Relaxed structures: WSn2

In WSn2, every Sn atom was replaced by C or Pb. Each began in the structure of WSn2, and the atoms and the lattice relaxed within its symmetry.

WC2 (P6222), unstable to distortion according to a learned potential, relaxed in r2SCAN (VASP):
{"group": "P6_222", "cell": {"a": 4.118, "c": 5.459}, "sites": [["C", "6j", 0.157, 0.3141, 0.5], ["W", "3d", 0, 0.5, "1/6"]]}

WPb2 (P6222), relaxed in r2SCAN (VASP):
{"group": "P6_222", "cell": {"a": 5.517, "c": 7.567}, "sites": [["Pb", "6j", 0.172, 0.344, 0.5], ["W", "3d", 0, 0.5, "1/6"]]}

WPb2 (P6222), held on the lattice of WSn2, relaxed in r2SCAN (VASP):
{"group": "P6_222", "cell": {"a": 5.2, "c": 7.481}, "sites": [["Pb", "6j", 0.1699, 0.3397, 0.5], ["W", "3d", 0, 0.5, "1/6"]]}
